Trigonal Cs2Rb2WSeO6 from first principles

Cs2Rb2WSeO6 was derived from Cs4WTeO6 (P3; itself made from Cs2TeO3 by substitution) by replacing Te by Se, then replacing 50% of the Cs by Rb in an ordered pattern.

How was it computed?
VASP relaxed the cell in LDA, with PBE PAW potentials (O, Se, Rb_sv, Cs_sv, W_sv), a 520 eV cutoff, Gaussian smearing of 0.02 eV. That geometry also served for the hybrid HSE06 (VASP). A copy was also relaxed with the machine-learned potential PET-OMat-S+D3(BJ).

Computing times, on virtual CPUs of a shared server
Method | k-points | One run
LDA (VASP) | 4×4×3 | 2.2 min on 1 CPU
LAK (VASP) | 4×4×3 | 6.7 min on 1 CPU
HSE06 (VASP) | 2×2×2 | 7.5 min on 2 CPUs
PET-OMat-S+D3(BJ) | n/a | under 1 s on 1 CPU
One run is the wall time to compute the 12-atom cell from scratch, at fixed geometry with those k-points, plus any analysis of its bands, orbitals and charges, which differs between methods.

Spin-orbit coupling is left out of the properties listed below, though the crystal holds W.

Where are the atoms?
{"space_group": "P3 (No. 143)", "abc_angstrom": [6.404, 6.404, 7.611], "angles": [90, 90, 120], "sites": [["O", "3d", 0.6288, 0.0386, 0.7761], ["O", "3d", 0.1337, 0.2771, 0.2668], ["Se", "1a", 0, 0, 0.1677], ["Rb", "1b", 0.3333, 0.6667, 0.0147], ["Rb", "1a", 0, 0, 0.6191], ["Cs", "1c", 0.6667, 0.3333, 0.2785], ["Cs", "1b", 0.3333, 0.6667, 0.5094], ["W", "1c", 0.6667, 0.3333, 0.7819]]}

What is known of its stability?
At 0 K, PET-OMat-S+D3(BJ) finds no imaginary vibration in a supercell of 48 atoms.

What does the calculation predict?
Property | Method and value
Band gap (eV) | LDA gives 2.11, HSE06 gives 3.63
Formation energy (eV/atom) | LDA gives −1.861
Volume per atom (Å³) | LDA gives 22.53, PET-OMat-S+D3(BJ) gives 24.96
Bulk modulus (GPa) | PET-OMat-S+D3(BJ) gives 20

In LDA the gap is nearly direct; the valence edge is mainly W d and W s; the conduction edge is mainly W d and O p.